Co2CuAl (Fm-3m)

This crystal was derived from Rh2CuAl (Fm-3m) by replacing Rh by Co.

How was it computed?
Structure relaxed by r2SCAN in our DFT code. Relaxed separately: the hybrid HSE06 (our DFT code), PBEsol (our DFT code) and the machine-learned potential MACE-MPA-0.

Computing times, on virtual CPUs of a shared AMD EPYC server
Method | k-points | One run
r2SCAN (our DFT code) | 11×11×11 | 32 s on 1 CPU
r2SCAN (VASP) | 11×11×11 | not given
PBEsol (our DFT code) | 11×11×11 | 25 s on 1 CPU
r2SCAN+SOC (VASP) | 11×11×11 | not given
revTPSS (VASP) | 11×11×11 | not given
r2SCAN-L (VASP) | 11×11×11 | not given
HSE06 (our DFT code) | 9×9×9 | 36 s on 6 CPUs
HSEsol (our DFT code) | 9×9×9 | 40 s on 6 CPUs
RPA@PBEsol (VASP) | n/a | not given
MACE-MPA-0 | n/a | under 1 s on 1 CPU
PBEsol+DMFT (w2dynamics) | 18×18×18 | not given
One run is the wall time to compute the 4-atom cell from scratch, at fixed geometry with those k-points, plus any analysis of its bands, orbitals and charges, which differs between methods. The RPA's time for a cell covers about twenty starts of its program, on the primitive cell and several k-meshes, which count as one run. DMFT's k-points and times are for primitive cells, which can have fewer atoms, and one run covers its bands and all the iterations of its loop.

r2SCAN tends to overstate a metal's moments. The Fermi velocity is from interpolated bands, which at times puts it 10 to 20% too low. HSE06 tends to make a metal's bands too wide and its moments too large, so a GGA is often nearer to measurement. The density of states is a broadened average over interpolated bands, and can be 20% or more from the value at the Fermi level itself. The spins were started parallel, and another order may lie lower.

Where are the atoms?
The crystal is cubic (Fm-3m). Its primitive cell in JSON:
{"lattice_angstrom": [[0.0, 2.8308, 2.8308], [2.8308, 0.0, 2.8308], [2.8308, 2.8308, 0.0]], "species": ["Al", "Cu", "Co", "Co"], "fractional": [[0.5, 0.5, 0.5], [0.0, 0.0, 0.0], [0.25, 0.25, 0.25], [0.75, 0.75, 0.75]]}

What does the calculation predict?
Property | r2SCAN | HSE06 | PBEsol | MACE-MPA-0
Formation energy (eV/atom) | −0.050 | n/a | −0.145 | −0.161
Spin moment per atom (μB) | 0.56 | 0.90 | 0.30 | n/a
Volume per atom (Å³) | 11.34 | n/a | 11.05 | 11.60
Bulk modulus (GPa) | n/a | n/a | 199 | 171
Density of states at E_F (states/eV per atom) | 1.02 | 0.30 | 1.16 | n/a
Shear modulus (GPa) | n/a | n/a | 87 | 65
Highest phonon at Γ (cm⁻¹) | 348 | n/a | 348 | 299
Mean Fermi velocity (10⁵ m/s) | 2.9 | n/a | 2.1 | n/a

It has no band gap in r2SCAN, and the states at the Fermi level are mainly Co d. It has none in HSE06 or HSEsol either. Dynamical mean-field theory (PBEsol+DMFT in w2dynamics; U = 7.3 eV and J = 0.88 eV on Co d) describes the paramagnet at 600 K. Such results depend on U and J. The paramagnet is a Fermi liquid. It has a mass enhancement of 1.7 and no large unscreened d moment.

What is known of its stability?
At 0 K, r2SCAN finds no imaginary vibration at the zone centre. The RPA's numerical error is about 5 meV per atom in a crystal with a clear gap and 15 in one without (40 in a magnetic metal), or at times three times that, so it doesn't resolve smaller differences. Its formation energies count from magnetic elements whose own energies can be 0.1 to 0.2 eV per atom off. In RPA@PBEsol (VASP), at the r2SCAN geometry and so with some strain energy, this crystal's formation energy from the elements is −0.085 eV/atom.